Computed properties of NaInI2O6 (Pc)

NaInI2O6 was built from NaLiI2O6 (Pc; itself made from LiIO3 by substitution) by replacing Li by In.

How was it computed?
We optimised the atoms and lattice with plane-wave PBEsol in Quantum ESPRESSO, keeping the symmetry. We then ran the hybrid HSE06 (VASP) on the result.

Computing times, on virtual CPUs of a shared server
Method | k-points | One run
PBEsol (Quantum ESPRESSO) | 5×2×3 | 7 min on 8 CPUs
r2SCAN (GPAW) | 5×2×3 | not given
HSE06 (VASP) | 3×1×2 | not given
One run is the wall time to compute the 20-atom cell from scratch, at fixed geometry with those k-points, plus any analysis of its bands, orbitals and charges, which differs between methods.

An atom moved by 1.0 Å as the cell relaxed, so its bonds may not be those that it was built with. The relaxed crystal lies within 0.1 Å of the higher symmetry Pmn21. In a test of crystals so near a higher symmetry, about one in twenty had stopped over 1 meV per atom short of its minimum. The HSE06 k-mesh misses a band edge, which was reached by a step of 0.11 eV along the PBEsol bands. Spin-orbit coupling is left out of the properties listed below, though the crystal holds I. The formation energy's elemental references include the I2 molecule. A review of the runs doubts the volume per atom, band gap, harmonic-mean electron mass and formation energy, as the cell's symmetry or starting geometry may have kept it from a lower structure.

What does the calculation predict?
Band gap (eV): PBEsol gives 0.85, HSE06 gives 1.82
Formation energy (eV/atom): PBEsol gives −0.736
Volume per atom (Å³): PBEsol gives 21.49
Harmonic-mean electron mass (m_e): PBEsol gives 1.132

In PBEsol the gap is indirect; the valence edge is mainly O p and I p; the conduction edge is mainly I p and O p. Local-orbital PBE+D4 in the program CP2K has no result, as its relaxation didn't settle in 14 steps. Local-orbital PBE+D3 in the program SIESTA has no result, as its relaxation didn't settle in 14 steps.

Where are the atoms?
data_NaInI2O6
_symmetry_space_group_name_H-M 'Pc'
_symmetry_Int_Tables_number 7
_cell_length_a 5.951
_cell_length_b 11.252
_cell_length_c 8.748
_cell_angle_alpha 90
_cell_angle_beta 132.8
_cell_angle_gamma 90
loop_
_atom_site_label
_atom_site_fract_x
_atom_site_fract_y
_atom_site_fract_z
In1 0.0134 0.6488 0.0119
O1 0.1694 0.1797 0.6695
O2 0.3879 0.0344 0.1552
O3 0.4241 0.5551 0.1681
O4 0.715 0.3262 0.2148
O5 0.9191 0.0335 0.1555
O6 0.9144 0.5543 0.1675
Na1 0.5249 0.1677 0.026
I1 0.0231 0.0356 0.5243
I2 0.475 0.4853 0.4735